Relaxed structures: SiC

The amount of Ge in SiC was varied, by putting it in place of one C atom (site 1 of 3) in cells of 48 and 12 atoms. In each cell the atoms and the lattice relaxed.

SiC (P63mc), relaxed in HSE12s (VASP):
{"group": "P6_3mc", "cell": {"a": 3.064, "c": 15.029}, "sites": [["C", "2a", 0, 0, 0.3744], ["C", "2b", "1/3", "2/3", 0.0415], ["C", "2b", "1/3", "2/3", 0.708], ["Si", "2a", 0, 0, 0.4997], ["Si", "2b", "1/3", "2/3", 0.1665], ["Si", "2b", "1/3", "2/3", 0.833]]}

Ge substituting for C (site 1 of 3) in SiC (P63mc), 4.17% Ge, relaxed in r2SCAN (our DFT code):
{"group": "P3m1", "cell": {"a": 6.228, "c": 15.29}, "sites": [["C", "1a", 0, 0, 0.8742], ["C", "1b", "1/3", "2/3", 0.2074], ["C", "1b", "1/3", "2/3", 0.5409], ["C", "1c", "2/3", "1/3", 0.0363], ["C", "1c", "2/3", "1/3", 0.7135], ["C", "3d", 0.0016, 0.5008, 0.8746], ["C", "3d", 0.1669, 0.3338, 0.0405], ["C", "3d", 0.1671, 0.3342, 0.7093], ["C", "3d", 0.3406, 0.1703, 0.5479], ["C", "3d", 0.3409, 0.1704, 0.2018], ["C", "3d", 0.5009, 0.0018, 0.3739], ["Ge", "1a", 0, 0, 0.377], ["Si", "1a", 0, 0, 0.5198], ["Si", "1a", 0, 0, 0.999], ["Si", "1b", "1/3", "2/3", 0.3327], ["Si", "1b", "1/3", "2/3", 0.6669], ["Si", "1c", "2/3", "1/3", 0.1578], ["Si", "1c", "2/3", "1/3", 0.8357], ["Si", "3d", 0.0012, 0.5006, 0.9983], ["Si", "3d", 0.167, 0.334, 0.8333], ["Si", "3d", 0.1673, 0.3347, 0.1647], ["Si", "3d", 0.3379, 0.169, 0.6707], ["Si", "3d", 0.3675, 0.1838, 0.3252], ["Si", "3d", 0.5013, 0.0025, 0.5009]]}

Ge substituting for C (site 1 of 3) in SiC (P63mc), 4.17% Ge, relaxed in PBEsol (our DFT code):
{"group": "P3m1", "cell": {"a": 6.226, "c": 15.285}, "sites": [["C", "1a", 0, 0, 0.8741], ["C", "1b", "1/3", "2/3", 0.2078], ["C", "1b", "1/3", "2/3", 0.5407], ["C", "1c", "2/3", "1/3", 0.0356], ["C", "1c", "2/3", "1/3", 0.7136], ["C", "3d", 0.0016, 0.5008, 0.8745], ["C", "3d", 0.1668, 0.3337, 0.0405], ["C", "3d", 0.167, 0.3341, 0.7092], ["C", "3d", 0.3407, 0.1704, 0.2018], ["C", "3d", 0.3416, 0.1708, 0.5478], ["C", "3d", 0.5005, 0.0011, 0.3742], ["Ge", "1a", 0, 0, 0.3775], ["Si", "1a", 0, 0, 0.5209], ["Si", "1a", 0, 0, 0.9991], ["Si", "1b", "1/3", "2/3", 0.3331], ["Si", "1b", "1/3", "2/3", 0.6668], ["Si", "1c", "2/3", "1/3", 0.1575], ["Si", "1c", "2/3", "1/3", 0.8359], ["Si", "3d", 0.0018, 0.5009, 0.9982], ["Si", "3d", 0.1671, 0.3342, 0.8333], ["Si", "3d", 0.1673, 0.3345, 0.1648], ["Si", "3d", 0.3381, 0.1691, 0.6708], ["Si", "3d", 0.3684, 0.1842, 0.3251], ["Si", "3d", 0.5012, 0.0023, 0.5006]]}

Ge substituting for C (site 1 of 3) in SiC (P63mc), 4.17% Ge, relaxed in LDA (GPAW):
{"group": "P3m1", "cell": {"a": 6.2, "c": 15.224}, "sites": [["C", "1a", 0, 0, 0.8742], ["C", "1b", "1/3", "2/3", 0.2076], ["C", "1b", "1/3", "2/3", 0.5409], ["C", "1c", "2/3", "1/3", 0.0356], ["C", "1c", "2/3", "1/3", 0.7138], ["C", "3d", 0.0016, 0.5008, 0.8744], ["C", "3d", 0.1669, 0.3339, 0.7092], ["C", "3d", 0.167, 0.3339, 0.0404], ["C", "3d", 0.3405, 0.1703, 0.2017], ["C", "3d", 0.3418, 0.1709, 0.5478], ["C", "3d", 0.5006, 0.0011, 0.3743], ["Ge", "1a", 0, 0, 0.3776], ["Si", "1a", 0, 0, 0.5213], ["Si", "1a", 0, 0, 0.9992], ["Si", "1b", "1/3", "2/3", 0.3329], ["Si", "1b", "1/3", "2/3", 0.6669], ["Si", "1c", "2/3", "1/3", 0.1575], ["Si", "1c", "2/3", "1/3", 0.836], ["Si", "3d", 0.0018, 0.5009, 0.9982], ["Si", "3d", 0.1671, 0.3342, 0.8333], ["Si", "3d", 0.1672, 0.3345, 0.1647], ["Si", "3d", 0.3384, 0.1692, 0.6708], ["Si", "3d", 0.3687, 0.1844, 0.325], ["Si", "3d", 0.5011, 0.0021, 0.5007]]}

Ge substituting for C (site 1 of 3) in SiC (P63mc), 16.7% Ge, relaxed in r2SCAN (our DFT code):
12
Lattice="3.1044 0 0 -1.5522 2.6885 0 0 0 16.5174" pbc="T T T"
C 0 1.792 0.456
Si 0 1.792 2.35
C 1.552 0.896 2.945
Si 1.552 0.896 4.844
Ge 0 0 6.444
Si 0 0 8.817
C 1.552 0.896 9.419
Si 1.552 0.896 11.324
C 0 1.792 11.938
Si 0 1.792 13.835
C 0 0 14.449
Si 0 0 16.35

Ge substituting for C (site 1 of 3) in SiC (P63mc), 16.7% Ge, relaxed in PBEsol (our DFT code):
12
Lattice="3.1026 0 0 -1.5513 2.6869 0 0 0 16.5246" pbc="T T T"
C 0 1.791 0.453
Si 0 1.791 2.345
C 1.551 0.896 2.944
Si 1.551 0.896 4.838
Ge 0 0 6.448
Si 0 0 8.837
C 1.551 0.896 9.425
Si 1.551 0.896 11.335
C 0 1.791 11.943
Si 0 1.791 13.84
C 0 0 14.454
Si 0 0 16.353

Ge substituting for C (site 1 of 3) in SiC (P63mc), 16.7% Ge, relaxed in LDA (GPAW):
12
Lattice="3.0894 0 0 -1.5447 2.6755 0 0 0 16.4569" pbc="T T T"
C 0 1.784 0.451
Si 0 1.784 2.335
C 1.545 0.892 2.933
Si 1.545 0.892 4.819
Ge 0 0 6.422
Si 0 0 8.8
C 1.545 0.892 9.387
Si 1.545 0.892 11.288
C 0 1.784 11.894
Si 0 1.784 13.783
C 0 0 14.395
Si 0 0 16.286

Ge substituting for C (site 1 of 3) in SiC (P63mc), 16.7% Ge, relaxed in HSE06 (VASP):
12
Lattice="3.0869 0 0 -1.5435 2.6734 0 0 0 16.5927" pbc="T T T"
C 0 1.782 0.44
Si 0 1.782 2.33
C 1.543 0.891 2.926
Si 1.543 0.891 4.821
Ge 0 0 6.508
Si 0 0 8.902
C 1.543 0.891 9.491
Si 1.543 0.891 11.395
C 0 1.782 12.007
Si 0 1.782 13.899
C 0 0 14.514
Si 0 0 16.409
